Crystal record: WMoCP (Cm)

WMoCP was modelled from WMoN2 (Pmm2; itself made from WN by substitution) by replacing 50% of the N by C in an ordered pattern, then replacing N by P.

We optimised the atoms and lattice with plane-wave r2SCAN in VASP, keeping the symmetry. For comparison we relaxed it with the machine-learned potential MACE-MPA-0.

Computing times, on virtual CPUs of a shared server
Method | k-points | One run
r2SCAN (VASP) | 11×11×8 | not given
r2SCAN (GPAW) | 11×11×8 | 15 min on 8 CPUs
MACE-MPA-0 | n/a | under 1 s on 1 CPU
One run is the wall time to compute the 8-atom cell from scratch, at fixed geometry with those k-points, plus any analysis of its bands, orbitals and charges, which differs between methods.

The density of states is a broadened average over interpolated bands, and can be 20% or more from the value at the Fermi level itself. The formation energy's elemental references include diamond-cubic C and orthorhombic P.

The crystal is monoclinic (Cm). Its primitive cell in extended XYZ format, in Å:
8
Lattice="-3.0826 3.0372 0.0012 -3.0826 -3.0372 0.0012 3.0805 0 5.3418" pbc="T T T"
C 1.512 0 4.443
C -0.032 0 1.827
P -1.491 0 4.439
P -3.032 0 1.735
Mo -0.013 -1.581 5.34
Mo -0.013 1.581 5.34
W -1.554 -1.581 2.688
W -1.554 1.581 2.688

Method | Formation energy (eV/atom) | Volume per atom (Å³) | Bulk modulus (GPa) | Density of states at E_F (states/eV per atom)
r2SCAN | −0.137 | 12.51 | n/a | 0.31
MACE-MPA-0 | −0.019 | 12.27 | 265 | n/a

It has no band gap in r2SCAN, and the states at the Fermi level are mainly Mo d and W d.

At 0 K, MACE-MPA-0 finds no imaginary vibration in a supercell of 64 atoms.